Relaxed structures: HfRh6Al5

Films of HfRh6Al5 with (010) faces were cut to different thicknesses. Each has the bulk's composition, and bare surfaces. Indices refer to the conventional cell of the ordered crystal (Cmmm). On the cubic axes of the simpler crystal in which Al and Hf aren't told apart, (010) is of the type {110}. The in-plane lattice was held at the bulk's, and all atoms relaxed.

HfRh6Al5 (Cmmm), relaxed in PBEsol:
{"group": "Cmmm", "cell": {"a": 4.22, "b": 12.659, "c": 6.215}, "sites": [["Al", "2d", 0, 0, 0.5], ["Al", "4i", 0, 0.3303, 0], ["Al", "4j", 0, 0.3344, 0.5], ["Hf", "2a", 0, 0, 0], ["Rh", "4l", 0, 0.5, 0.2608], ["Rh", "8n", 0, 0.1693, 0.2558]]}

The (010) surface of HfRh6Al5 (Cmmm), 6.3 Å film, relaxed in r2SCAN:
12
Lattice="6.19 0 0 0 4.246 0 0 0 17.2886" pbc="T T F"
Al 0 0 6.449
Al 3.095 0 6.485
Rh 1.598 2.123 6.558
Rh 4.592 2.123 6.558
Rh 1.614 0 8.644
Rh 4.576 0 8.644
Hf 0 2.123 8.644
Al 3.095 2.123 8.644
Rh 1.598 2.123 10.731
Rh 4.592 2.123 10.731
Al 0 0 10.839
Al 3.095 0 10.804

The (010) surface of HfRh6Al5 (Cmmm), 6.3 Å film, relaxed in PBEsol:
12
Lattice="6.2147 0 0 0 4.22 0 0 0 17.2886" pbc="T T F"
Al 0 0 6.46
Al 3.107 0 6.477
Rh 1.604 2.11 6.567
Rh 4.61 2.11 6.567
Rh 1.625 0 8.644
Rh 4.59 0 8.644
Hf 0 2.11 8.644
Al 3.107 2.11 8.644
Rh 1.604 2.11 10.721
Rh 4.61 2.11 10.721
Al 0 0 10.829
Al 3.107 0 10.811

The (010) surface of HfRh6Al5 (Cmmm), 12.6 Å film, relaxed in r2SCAN:
24
Lattice="6.19 0 0 0 4.246 0 0 0 23.595" pbc="T T F"
Al 0 0 6.383
Al 3.095 0 6.398
Rh 1.605 2.123 6.528
Rh 4.585 2.123 6.528
Hf 0 2.123 8.557
Al 3.095 2.123 8.57
Rh 1.616 0 8.66
Rh 4.574 0 8.66
Al 3.095 0 10.728
Al 0 0 10.759
Rh 1.578 2.123 10.78
Rh 4.612 2.123 10.78
Rh 1.578 0 12.815
Rh 4.612 0 12.815
Al 0 2.123 12.836
Al 3.095 2.123 12.867
Rh 1.616 2.123 14.935
Rh 4.574 2.123 14.935
Hf 0 0 15.038
Al 3.095 0 15.025
Rh 1.605 0 17.067
Rh 4.585 0 17.067
Al 0 2.123 17.212
Al 3.095 2.123 17.197

The (010) surface of HfRh6Al5 (Cmmm), 12.6 Å film, relaxed in PBEsol:
24
Lattice="6.2147 0 0 0 4.22 0 0 0 23.595" pbc="T T F"
Al 0 0 6.409
Al 3.107 0 6.409
Rh 1.613 2.11 6.558
Rh 4.602 2.11 6.558
Hf 0 2.11 8.578
Al 3.107 2.11 8.596
Rh 1.626 0 8.674
Rh 4.589 0 8.674
Al 3.107 0 10.735
Al 0 0 10.76
Rh 1.584 2.11 10.786
Rh 4.631 2.11 10.786
Rh 1.584 0 12.809
Rh 4.631 0 12.809
Al 0 2.11 12.835
Al 3.107 2.11 12.86
Rh 1.626 2.11 14.921
Rh 4.589 2.11 14.921
Hf 0 0 15.017
Al 3.107 0 14.999
Rh 1.613 0 17.037
Rh 4.602 0 17.037
Al 0 2.11 17.185
Al 3.107 2.11 17.186

The (010) surface of HfRh6Al5 (Cmmm), 18.9 Å film, relaxed in r2SCAN:
36
Lattice="6.19 0 0 0 4.246 0 0 0 29.9013" pbc="T T F"
Al 0 0 6.337
Al 3.095 0 6.367
Rh 1.602 2.123 6.496
Rh 4.588 2.123 6.496
Hf 0 2.123 8.52
Al 3.095 2.123 8.531
Rh 1.614 0 8.638
Rh 4.576 0 8.638
Al 0 0 10.722
Al 3.095 0 10.69
Rh 1.581 2.123 10.761
Rh 4.609 2.123 10.761
Rh 1.582 0 12.806
Rh 4.607 0 12.806
Al 0 2.123 12.776
Al 3.095 2.123 12.835
Hf 0 0 14.951
Al 3.095 0 14.951
Rh 1.615 2.123 14.951
Rh 4.575 2.123 14.951
Rh 1.582 0 17.096
Rh 4.607 0 17.096
Al 0 2.123 17.125
Al 3.095 2.123 17.067
Rh 1.581 2.123 19.141
Rh 4.609 2.123 19.141
Al 0 0 19.179
Al 3.095 0 19.211
Rh 1.614 0 21.263
Rh 4.576 0 21.263
Hf 0 2.123 21.381
Al 3.095 2.123 21.37
Rh 1.602 2.123 23.406
Rh 4.588 2.123 23.406
Al 3.095 0 23.535
Al 0 0 23.564

The (010) surface of HfRh6Al5 (Cmmm), 18.9 Å film, relaxed in PBEsol:
36
Lattice="6.2147 0 0 0 4.22 0 0 0 29.9013" pbc="T T F"
Al 0 0 6.379
Al 3.107 0 6.391
Rh 1.611 2.11 6.542
Rh 4.604 2.11 6.542
Hf 0 2.11 8.557
Al 3.107 2.11 8.573
Rh 1.624 0 8.668
Rh 4.591 0 8.668
Al 0 0 10.737
Al 3.107 0 10.712
Rh 1.587 2.11 10.784
Rh 4.628 2.11 10.784
Rh 1.588 0 12.816
Rh 4.626 0 12.816
Al 0 2.11 12.793
Al 3.107 2.11 12.845
Hf 0 0 14.951
Al 3.107 0 14.951
Rh 1.624 2.11 14.951
Rh 4.591 2.11 14.951
Rh 1.588 0 17.085
Rh 4.626 0 17.085
Al 0 2.11 17.108
Al 3.107 2.11 17.056
Rh 1.587 2.11 19.118
Rh 4.628 2.11 19.118
Al 0 0 19.164
Al 3.107 0 19.189
Rh 1.624 0 21.234
Rh 4.591 0 21.234
Hf 0 2.11 21.345
Al 3.107 2.11 21.328
Rh 1.611 2.11 23.359
Rh 4.604 2.11 23.359
Al 0 0 23.522
Al 3.107 0 23.511
